Computed properties of LaPtSbO6 (P312)

The starting structure is a calculated one, made by putting other elements into a structure from the Materials Project or the Crystallography Open Database and relaxing it with the learned potential PET-OMat.

Method
We optimised the atoms and lattice with plane-wave HSE06 in our DFT code, keeping the symmetry. For comparison we relaxed it with r2SCAN (our DFT code) and the machine-learned potential MACE-MPA-0+D3(BJ).

Computing times, on virtual CPUs of a shared AMD EPYC server
Method | k-points | One run
HSE06 (our DFT code) | 6×6×5 | 1.8 min on 2 CPUs
HSE06 (VASP) | 3×3×3 | not given
r2SCAN (our DFT code) | 6×6×5 | 43 s on 1 CPU
r2SCAN+rVV10 (our DFT code) | 6×6×5 | 70 s on 1 CPU
MACE-MPA-0+D3(BJ) | n/a | under 1 s on 1 CPU
One run is the wall time to compute the 9-atom cell from scratch, at fixed geometry with those k-points, plus any analysis of its bands, orbitals and charges, which differs between methods. Semilocal runs correct the energies, forces and stresses of HSE06 (VASP) for a coarse k-mesh, and a single run's time leaves them out.

Spin-orbit coupling is left out of the properties listed below, though the crystal holds Pt and Sb.

Structure
data_LaPtSbO6
_symmetry_space_group_name_H-M 'P312'
_symmetry_Int_Tables_number 149
_cell_length_a 5.254
_cell_length_b 5.254
_cell_length_c 5.204
_cell_angle_alpha 90
_cell_angle_beta 90
_cell_angle_gamma 120
loop_
_atom_site_label
_atom_site_fract_x
_atom_site_fract_y
_atom_site_fract_z
O1 0.3654 0.0019 0.2915
Sb1 0.6667 0.3333 0.5
La1 0 0 0
Pt1 0.3333 0.6667 0.5

La has 6 O at 2.44 Å; Sb has 6 O at 1.99 Å; Pt has 6 O at 2.00 Å.

Stability
At 0 K, PBEsol in our DFT code finds no imaginary vibration at the zone centre.

Properties
Property | HSE06 | r2SCAN | MACE-MPA-0+D3(BJ)
Band gap (eV) | 4.24 | 2.82 | n/a
Formation energy (eV/atom) | −1.834 | −1.959 | −1.986
Volume per atom (Å³) | 13.82 | 13.95 | 14.00
Bulk modulus (GPa) | n/a | n/a | 134
Shear modulus (GPa) | n/a | n/a | 46

In HSE06 the gap is indirect; the conduction edge is mainly Pt d and O p.